Relaxed structures: HfZr2Rh3

Films of HfZr2Rh3 were cut with (001) or (010) faces. Each has the bulk's composition, and bare surfaces. Indices refer to the conventional cell of the ordered crystal (Immm). The in-plane lattice was held at the bulk's, and all atoms relaxed.

The (001) surface of HfZr2Rh3 (Immm), 14.9 Å film, relaxed in r2SCAN:
12
Lattice="4.3719 0 0 0 3.2558 0 0 0 25.6725" pbc="T T F"
Zr 0 1.628 6.564
Rh 2.186 0 6.943
Rh 0 0 9.036
Hf 2.186 1.628 9.072
Rh 2.186 0 11.233
Zr 0 1.628 11.717
Zr 2.186 0 13.956
Rh 0 1.628 14.439
Hf 0 0 16.601
Rh 2.186 1.628 16.636
Rh 0 1.628 18.73
Zr 2.186 0 19.108

The (001) surface of HfZr2Rh3 (Immm), 14.9 Å film, relaxed in PBEsol:
12
Lattice="4.3427 0 0 0 3.2401 0 0 0 25.6725" pbc="T T F"
Zr 0 1.62 6.63
Rh 2.171 0 6.989
Rh 0 0 9.068
Hf 2.171 1.62 9.109
Rh 2.171 0 11.252
Zr 0 1.62 11.728
Zr 2.171 0 13.944
Rh 0 1.62 14.42
Hf 0 0 16.564
Rh 2.171 1.62 16.605
Rh 0 1.62 18.683
Zr 2.171 0 19.043

The (010) surface of HfZr2Rh3 (Immm), 8.7 Å film, relaxed in r2SCAN:
24
Lattice="15.0684 0 0 0 3.2558 0 0 0 19.497" pbc="T T F"
Hf 7.534 1.628 6.506
Zr 2.515 0 6.566
Rh 5.327 0 6.567
Rh 9.742 0 6.567
Zr 12.554 0 6.566
Rh 0 1.628 6.594
Rh 7.534 0 8.626
Zr 4.899 1.628 8.595
Zr 10.169 1.628 8.595
Hf 0 0 8.658
Rh 2.179 1.628 8.662
Rh 12.889 1.628 8.662
Rh 5.355 0 10.835
Rh 9.713 0 10.835
Hf 7.534 1.628 10.839
Zr 2.635 0 10.902
Zr 12.433 0 10.902
Rh 0 1.628 10.871
Rh 7.534 0 12.903
Rh 2.208 1.628 12.93
Zr 5.019 1.628 12.931
Zr 10.049 1.628 12.931
Rh 12.861 1.628 12.93
Hf 0 0 12.991

The (010) surface of HfZr2Rh3 (Immm), 8.7 Å film, relaxed in PBEsol:
24
Lattice="14.922 0 0 0 3.2401 0 0 0 19.497" pbc="T T F"
Hf 7.461 1.62 6.497
Zr 2.493 0 6.592
Rh 5.271 0 6.582
Rh 9.651 0 6.582
Zr 12.429 0 6.592
Rh 0 1.62 6.618
Rh 7.461 0 8.618
Zr 4.855 1.62 8.604
Zr 10.067 1.62 8.604
Hf 0 0 8.676
Rh 2.163 1.62 8.679
Rh 12.759 1.62 8.679
Rh 5.298 0 10.818
Rh 9.624 0 10.818
Hf 7.461 1.62 10.821
Zr 2.606 0 10.893
Zr 12.316 0 10.893
Rh 0 1.62 10.879
Rh 7.461 0 12.879
Rh 2.19 1.62 12.915
Zr 4.968 1.62 12.905
Zr 9.954 1.62 12.905
Rh 12.732 1.62 12.915
Hf 0 0 13
